CoCu2 (Cmcm)

This crystal was built from NiCu2 (Cmcm) by replacing Ni by Ag, then replacing Ag by Co.

How was it computed?
Structure relaxed by PBEsol in our DFT code. Also run on that structure: the hybrid HSE06 (our DFT code) and SCAN+rVV10 (VASP). Relaxed separately: the machine-learned potential MACE-MPA-0.

Computing times, on virtual CPUs of a shared Intel Xeon server
Method | k-points | One run
PBEsol (our DFT code) | 10×10×9 | 90 s on 1 CPU
SCAN+rVV10 (VASP) | 10×10×9 | not given
r2SCAN (VASP) | 10×10×9 | not given
HSE06 (our DFT code) | 10×10×9 | 75 s on 16 CPUs
HISS (our DFT code) | 10×10×9 | 57 s on 16 CPUs
MACE-MPA-0 | n/a | under 1 s on 1 CPU
PBEsol+DMFT (w2dynamics) | 8×10×10 | not given
One run is the wall time to compute the 6-atom cell from scratch, at fixed geometry with those k-points, plus any analysis of its bands, orbitals and charges, which differs between methods. DMFT's k-points and times are for primitive cells, which can have fewer atoms, and one run covers its bands and all the iterations of its loop.

HSE06 tends to make a metal's bands too wide and its moments too large, so a GGA is often nearer to measurement. SCAN+rVV10 is the meta-GGA SCAN with nonlocal correlation for dispersion forces. The density of states is a broadened average over interpolated bands, and can be 20% or more from the value at the Fermi level itself. The spins were started parallel, and another order may lie lower.

Where are the atoms?
The crystal is orthorhombic (Cmcm). Its primitive cell in extended XYZ format, in Å:
6
Lattice="3.745 -2.1791 0 3.745 2.1791 0 0 0 4.0684" pbc="T T T"
Co 3.745 -1.561 1.017
Co 3.745 1.561 3.051
Cu 4.986 0.68 1.017
Cu 2.504 -0.68 3.051
Cu 4.986 -0.68 3.051
Cu 2.504 0.68 1.017

What does the calculation predict?
Property | Method and value
Formation energy (eV/atom) | PBEsol gives 0.172, MACE-MPA-0 gives 0.157
Spin moment per atom (μB) | PBEsol gives 0.51, HSE06 gives 0.66, SCAN+rVV10 gives 0.61
Volume per atom (Å³) | PBEsol gives 11.07, MACE-MPA-0 gives 11.65
Bulk modulus (GPa) | MACE-MPA-0 gives 145
Density of states within 0.4 eV of E_F (states/eV per atom) | PBEsol gives 0.98, HSE06 gives 0.29, SCAN+rVV10 gives 0.46

It has no band gap in PBEsol, and the states at the Fermi level are mainly Co d. It has none in HSE06 or HISS either. Dynamical mean-field theory (PBEsol+DMFT in w2dynamics; U = 7.3 eV and J = 0.88 eV on Co d) describes the paramagnet at 600 K. Such results depend on U and J. The paramagnet is a metal whose quasiparticles are damped, so its mass enhancement is rough. It has a mass enhancement of 2.9 and unscreened d moments of up to 1.0 μB.

What is known of its stability?
At 0 K, MACE-MPA-0 finds no imaginary vibration in a supercell of 48 atoms. In PBEsol it is unstable against its elements.